Relaxed structures: Sc4TiIr5

In Sc4TiIr5, one Ti atom in 4 was replaced by V, Zr or Nb. All runs used one cell of 40 atoms, in which the atoms and the lattice relaxed.

Sc4TiIr5 (P4/mmm), relaxed in PBEsol:
{"group": "P4/mmm", "cell": {"a": 3.082, "c": 16.767}, "sites": [["Ir", "1d", 0.5, 0.5, 0.5], ["Ir", "2h", 0.5, 0.5, 0.0908], ["Ir", "2h", 0.5, 0.5, 0.2975], ["Sc", "2g", 0, 0, 0.1987], ["Sc", "2g", 0, 0, 0.3996], ["Ti", "1a", 0, 0, 0]]}

Sc4TiIr5 (P4/mmm), relaxed in r2SCAN:
{"group": "P4/mmm", "cell": {"a": 3.106, "c": 16.883}, "sites": [["Ir", "1d", 0.5, 0.5, 0.5], ["Ir", "2h", 0.5, 0.5, 0.0898], ["Ir", "2h", 0.5, 0.5, 0.2974], ["Sc", "2g", 0, 0, 0.1991], ["Sc", "2g", 0, 0, 0.3997], ["Ti", "1a", 0, 0, 0]]}

V substituting for Ti in Sc4TiIr5 (P4/mmm), 1 in 4, spin-polarized, relaxed in PBEsol:
{"group": "I4/mmm", "cell": {"a": 6.15, "c": 33.591}, "sites": [["Ir", "8f", 0.25, 0.25, 0.25], ["Ir", "16m", 0.2497, 0.2497, 0.045], ["Ir", "16m", 0.2498, 0.2498, 0.1486], ["Sc", "4e", 0, 0, 0.0989], ["Sc", "4e", 0, 0, 0.1996], ["Sc", "4e", 0, 0, 0.3003], ["Sc", "4e", 0, 0, 0.4008], ["Sc", "8g", 0, 0.5, 0.099], ["Sc", "8g", 0, 0.5, 0.1997], ["Ti", "2b", 0, 0, 0.5], ["Ti", "4c", 0, 0.5, 0], ["V", "2a", 0, 0, 0]]}

V substituting for Ti in Sc4TiIr5 (P4/mmm), 1 in 4, spin-polarized, relaxed in r2SCAN (doubtful):
{"group": "I4/mmm", "cell": {"a": 6.218, "c": 33.58}, "sites": [["Ir", "8f", 0.25, 0.25, 0.25], ["Ir", "16m", 0.2477, 0.2477, 0.4546], ["Ir", "16m", 0.2494, 0.2494, 0.1485], ["Sc", "4e", 0, 0, 0.0984], ["Sc", "4e", 0, 0, 0.1997], ["Sc", "4e", 0, 0, 0.3003], ["Sc", "4e", 0, 0, 0.4005], ["Sc", "8g", 0, 0.5, 0.0992], ["Sc", "8g", 0, 0.5, 0.1997], ["Ti", "2b", 0, 0, 0.5], ["Ti", "4c", 0, 0.5, 0], ["V", "2a", 0, 0, 0]]}

Zr substituting for Ti in Sc4TiIr5 (P4/mmm), 1 in 4, relaxed in PBEsol:
{"group": "I4/mmm", "cell": {"a": 6.194, "c": 33.51}, "sites": [["Ir", "8f", 0.25, 0.25, 0.25], ["Ir", "16m", 0.2448, 0.2448, 0.453], ["Ir", "16m", 0.2496, 0.2496, 0.1494], ["Sc", "4e", 0, 0, 0.1001], ["Sc", "4e", 0, 0, 0.2001], ["Sc", "4e", 0, 0, 0.2999], ["Sc", "4e", 0, 0, 0.3996], ["Sc", "8g", 0, 0.5, 0.1001], ["Sc", "8g", 0, 0.5, 0.2], ["Ti", "2b", 0, 0, 0.5], ["Ti", "4c", 0, 0.5, 0], ["Zr", "2a", 0, 0, 0]]}

Zr substituting for Ti in Sc4TiIr5 (P4/mmm), 1 in 4, relaxed in r2SCAN:
{"group": "I4/mmm", "cell": {"a": 6.243, "c": 33.738}, "sites": [["Ir", "8f", 0.25, 0.25, 0.25], ["Ir", "16m", 0.2447, 0.2447, 0.4535], ["Ir", "16m", 0.2497, 0.2497, 0.1494], ["Sc", "4e", 0, 0, 0.1003], ["Sc", "4e", 0, 0, 0.2001], ["Sc", "4e", 0, 0, 0.2999], ["Sc", "4e", 0, 0, 0.3995], ["Sc", "8g", 0, 0.5, 0.1002], ["Sc", "8g", 0, 0.5, 0.2001], ["Ti", "2b", 0, 0, 0.5], ["Ti", "4c", 0, 0.5, 0], ["Zr", "2a", 0, 0, 0]]}

Nb substituting for Ti in Sc4TiIr5 (P4/mmm), 1 in 4, relaxed in PBEsol:
{"group": "I4/mmm", "cell": {"a": 6.165, "c": 33.669}, "sites": [["Ir", "8f", 0.25, 0.25, 0.25], ["Ir", "16m", 0.2473, 0.2473, 0.4537], ["Ir", "16m", 0.2497, 0.2497, 0.1492], ["Nb", "2a", 0, 0, 0], ["Sc", "4e", 0, 0, 0.0998], ["Sc", "4e", 0, 0, 0.1999], ["Sc", "4e", 0, 0, 0.3], ["Sc", "4e", 0, 0, 0.3997], ["Sc", "8g", 0, 0.5, 0.0998], ["Sc", "8g", 0, 0.5, 0.2], ["Ti", "2b", 0, 0, 0.5], ["Ti", "4c", 0, 0.5, 0]]}

Nb substituting for Ti in Sc4TiIr5 (P4/mmm), 1 in 4, relaxed in r2SCAN:
{"group": "I4/mmm", "cell": {"a": 6.214, "c": 33.901}, "sites": [["Ir", "8f", 0.25, 0.25, 0.25], ["Ir", "16m", 0.2475, 0.2475, 0.4544], ["Ir", "16m", 0.2497, 0.2497, 0.1492], ["Nb", "2a", 0, 0, 0], ["Sc", "4e", 0, 0, 0.1001], ["Sc", "4e", 0, 0, 0.2], ["Sc", "4e", 0, 0, 0.2999], ["Sc", "4e", 0, 0, 0.3996], ["Sc", "8g", 0, 0.5, 0.1], ["Sc", "8g", 0, 0.5, 0.2001], ["Ti", "2b", 0, 0, 0.5], ["Ti", "4c", 0, 0.5, 0]]}
